Computed properties of BaZrTi2O7 (Imma)

The starting structure is that of Y2Mo2O7 (Fd-3m), with Y replaced by equal parts of Ba and Zr and Mo replaced by Ti in one ordered arrangement.

Our DFT code relaxed the cell in r2SCAN, with our DFT code's soft PAW datasets, plane waves to 500 eV, Gaussian smearing of 0.02 eV. That geometry also served for the hybrid B3LYP (VASP).

Computing times, on virtual CPUs of a shared Intel Xeon (Granite Rapids) server
Method | k-points | One run
r2SCAN (our DFT code) | 4×4×4 | 59 s on 1 CPU
r2SCAN (VASP) | 4×4×4 | not given
LAK (VASP) | 4×4×4 | not given
B3LYP (VASP) | 2×2×2 | not given
One run is the wall time to compute the 22-atom cell from scratch, at fixed geometry with those k-points, plus any analysis of its bands, orbitals and charges, which differs between methods.

A machine-learned potential finds that this structure, once disturbed, distorts and gains at least 86 meV per atom.

The crystal is orthorhombic (Imma). Its primitive cell in POSCAR format:
BaZrTi2O7
1.0
-3.4649 3.6944 5.3065
3.4649 -3.6944 5.3065
3.4649 3.6944 -5.3065
O Ti Zr Ba
14 4 2 2
Direct
0.175 0.425 0.75
0.825 0.575 0.25
0.8303 0.6601 0.7215
0.5614 0.8913 0.2215
0.8303 0.1087 0.1701
0.8069 0.0569 0.75
0.4435 0.6935 0.75
0.4386 0.6601 0.3299
0.4386 0.1087 0.7785
0.5565 0.3065 0.25
0.1931 0.9431 0.25
0.1697 0.8913 0.8299
0.5614 0.3399 0.6701
0.1697 0.3399 0.2785
0 0 0
0.5 0 0.5
0.5 0.5 0.5
0.5 0 0
0.5 0.5 0
0 0.5 0.5
0 0 0.5
0 0.5 0

At 0 K, the machine-learned potential SevenNet-0 finds it unstable, with imaginary vibration at the zone centre (down to 227i cm⁻¹).

Property | Method and value
Band gap (eV) | r2SCAN gives 2.87, B3LYP gives 4.25
Formation energy (eV/atom) | r2SCAN gives −3.307
Volume per atom (Å³) | r2SCAN gives 12.35
Harmonic-mean electron mass (m_e) | r2SCAN gives 0.890

In r2SCAN the gap is direct; the valence edge is mainly O p; the conduction edge is mainly Ti d and Zr d.